Relaxed structures: Pt4Ag2InGa

In Pt4Ag2InGa, every Ag atom was replaced by Cu, Cd or Au. Each began in the structure of Pt4Ag2InGa, and the atoms and the lattice relaxed within its symmetry.

Pt4Ag2InGa (P4/mmm), relaxed in BEEF-vdW (VASP):
{"group": "P4/mmm", "cell": {"a": 3.0, "c": 30.111}, "sites": [["Ag", "1c", 0.5, 0.5, 0], ["Ag", "1d", 0.5, 0.5, 0.5], ["Ag", "2h", 0.5, 0.5, 0.2588], ["Ga", "2h", 0.5, 0.5, 0.3793], ["In", "2h", 0.5, 0.5, 0.1293], ["Pt", "2g", 0, 0, 0.0669], ["Pt", "2g", 0, 0, 0.1918], ["Pt", "2g", 0, 0, 0.3269], ["Pt", "2g", 0, 0, 0.4316]]}

Pt4Cu2InGa (P4/mmm), relaxed in PBEsol (VASP):
{"group": "P4/mmm", "cell": {"a": 2.9, "c": 27.493}, "sites": [["Cu", "1c", 0.5, 0.5, 0], ["Cu", "1d", 0.5, 0.5, 0.5], ["Cu", "2h", 0.5, 0.5, 0.2587], ["Ga", "2h", 0.5, 0.5, 0.3792], ["In", "2h", 0.5, 0.5, 0.1292], ["Pt", "2g", 0, 0, 0.0593], ["Pt", "2g", 0, 0, 0.1994], ["Pt", "2g", 0, 0, 0.3196], ["Pt", "2g", 0, 0, 0.4389]]}

Pt4Cu2InGa (P4/mmm), relaxed in BEEF-vdW (VASP):
{"group": "P4/mmm", "cell": {"a": 2.976, "c": 27.817}, "sites": [["Cu", "1c", 0.5, 0.5, 0], ["Cu", "1d", 0.5, 0.5, 0.5], ["Cu", "2h", 0.5, 0.5, 0.2594], ["Ga", "2h", 0.5, 0.5, 0.3795], ["In", "2h", 0.5, 0.5, 0.1296], ["Pt", "2g", 0, 0, 0.06], ["Pt", "2g", 0, 0, 0.1995], ["Pt", "2g", 0, 0, 0.321], ["Pt", "2g", 0, 0, 0.4381]]}

Pt4Cd2InGa (P4/mmm), relaxed in PBEsol (VASP):
{"group": "P4/mmm", "cell": {"a": 2.948, "c": 30.067}, "sites": [["Cd", "1c", 0.5, 0.5, 0], ["Cd", "1d", 0.5, 0.5, 0.5], ["Cd", "2h", 0.5, 0.5, 0.2589], ["Ga", "2h", 0.5, 0.5, 0.3794], ["In", "2h", 0.5, 0.5, 0.1293], ["Pt", "2g", 0, 0, 0.0664], ["Pt", "2g", 0, 0, 0.1924], ["Pt", "2g", 0, 0, 0.3271], ["Pt", "2g", 0, 0, 0.4318]]}

Pt4Cd2InGa (P4/mmm), relaxed in BEEF-vdW (VASP):
{"group": "P4/mmm", "cell": {"a": 3.031, "c": 30.464}, "sites": [["Cd", "1c", 0.5, 0.5, 0], ["Cd", "1d", 0.5, 0.5, 0.5], ["Cd", "2h", 0.5, 0.5, 0.2596], ["Ga", "2h", 0.5, 0.5, 0.38], ["In", "2h", 0.5, 0.5, 0.1297], ["Pt", "2g", 0, 0, 0.067], ["Pt", "2g", 0, 0, 0.1925], ["Pt", "2g", 0, 0, 0.3284], ["Pt", "2g", 0, 0, 0.4314]]}

Pt4Au2InGa (P4/mmm), relaxed in PBEsol (VASP):
{"group": "P4/mmm", "cell": {"a": 2.927, "c": 29.648}, "sites": [["Au", "1c", 0.5, 0.5, 0], ["Au", "1d", 0.5, 0.5, 0.5], ["Au", "2h", 0.5, 0.5, 0.2587], ["Ga", "2h", 0.5, 0.5, 0.3793], ["In", "2h", 0.5, 0.5, 0.1292], ["Pt", "2g", 0, 0, 0.0659], ["Pt", "2g", 0, 0, 0.1927], ["Pt", "2g", 0, 0, 0.3259], ["Pt", "2g", 0, 0, 0.4326]]}

Pt4Au2InGa (P4/mmm), relaxed in BEEF-vdW (VASP):
{"group": "P4/mmm", "cell": {"a": 3.003, "c": 30.15}, "sites": [["Au", "1c", 0.5, 0.5, 0], ["Au", "1d", 0.5, 0.5, 0.5], ["Au", "2h", 0.5, 0.5, 0.259], ["Ga", "2h", 0.5, 0.5, 0.3794], ["In", "2h", 0.5, 0.5, 0.1294], ["Pt", "2g", 0, 0, 0.0668], ["Pt", "2g", 0, 0, 0.1921], ["Pt", "2g", 0, 0, 0.3271], ["Pt", "2g", 0, 0, 0.4317]]}

Pt4Cu2InGa (P4/mmm), held on the lattice of Pt4Ag2InGa, relaxed in r2SCAN (VASP):
{"group": "P4/mmm", "cell": {"a": 2.944, "c": 29.795}, "sites": [["Cu", "1c", 0.5, 0.5, 0], ["Cu", "1d", 0.5, 0.5, 0.5], ["Cu", "2h", 0.5, 0.5, 0.2582], ["Ga", "2h", 0.5, 0.5, 0.3791], ["In", "2h", 0.5, 0.5, 0.129], ["Pt", "2g", 0, 0, 0.0605], ["Pt", "2g", 0, 0, 0.1976], ["Pt", "2g", 0, 0, 0.3213], ["Pt", "2g", 0, 0, 0.4369]]}

Pt4Cu2InGa (P4/mmm), held on the lattice of Pt4Ag2InGa, relaxed in PBEsol (VASP):
{"group": "P4/mmm", "cell": {"a": 2.92, "c": 29.569}, "sites": [["Cu", "1c", 0.5, 0.5, 0], ["Cu", "1d", 0.5, 0.5, 0.5], ["Cu", "2h", 0.5, 0.5, 0.2583], ["Ga", "2h", 0.5, 0.5, 0.3791], ["In", "2h", 0.5, 0.5, 0.1291], ["Pt", "2g", 0, 0, 0.0601], ["Pt", "2g", 0, 0, 0.1981], ["Pt", "2g", 0, 0, 0.3205], ["Pt", "2g", 0, 0, 0.4377]]}

Pt4Cu2InGa (P4/mmm), held on the lattice of Pt4Ag2InGa, relaxed in BEEF-vdW (VASP):
{"group": "P4/mmm", "cell": {"a": 3.0, "c": 30.115}, "sites": [["Cu", "1c", 0.5, 0.5, 0], ["Cu", "1d", 0.5, 0.5, 0.5], ["Cu", "2h", 0.5, 0.5, 0.2584], ["Ga", "2h", 0.5, 0.5, 0.3791], ["In", "2h", 0.5, 0.5, 0.129], ["Pt", "2g", 0, 0, 0.0609], ["Pt", "2g", 0, 0, 0.1974], ["Pt", "2g", 0, 0, 0.3219], ["Pt", "2g", 0, 0, 0.4364]]}
